Relaxed structures: PdNiSeTe

Superlattices of PdNiSeTe and PdNiSTe were built with (0001) interfaces. Each has n planes of Se and then n of S, and n was varied. Each stands free: its atoms and lattice relaxed, so the two kinds of layer share one in-plane lattice. The two pure crystals are given unstrained, in the same structure.

PdNiSeTe (P3m1), relaxed in PBE (VASP):
{"group": "P3m1", "cell": {"a": 3.965, "c": 5.52}, "sites": [["Ni", "1a", 0, 0, 0.5091], ["Pd", "1a", 0, 0, 0.9985], ["Se", "1c", "2/3", "1/3", 0.719], ["Te", "1b", "1/3", "2/3", 0.2734]]}

Pd2Ni2SeSTe2 (P3m1), 2 + 2 superlattice, unstable to distortion according to a learned potential, relaxed in PBE (VASP):
{"group": "P3m1", "cell": {"a": 3.908, "c": 22.135}, "sites": [["Ni", "1b", "1/3", "2/3", 0.1315], ["Ni", "1b", "1/3", "2/3", 0.3782], ["Ni", "1b", "1/3", "2/3", 0.6253], ["Ni", "1b", "1/3", "2/3", 0.8786], ["Pd", "1b", "1/3", "2/3", 0.0021], ["Pd", "1b", "1/3", "2/3", 0.2499], ["Pd", "1b", "1/3", "2/3", 0.4964], ["Pd", "1b", "1/3", "2/3", 0.7486], ["S", "1a", 0, 0, 0.18], ["S", "1a", 0, 0, 0.4262], ["Se", "1a", 0, 0, 0.6777], ["Se", "1a", 0, 0, 0.9313], ["Te", "1c", "2/3", "1/3", 0.0723], ["Te", "1c", "2/3", "1/3", 0.3185], ["Te", "1c", "2/3", "1/3", 0.5647], ["Te", "1c", "2/3", "1/3", 0.8186]]}
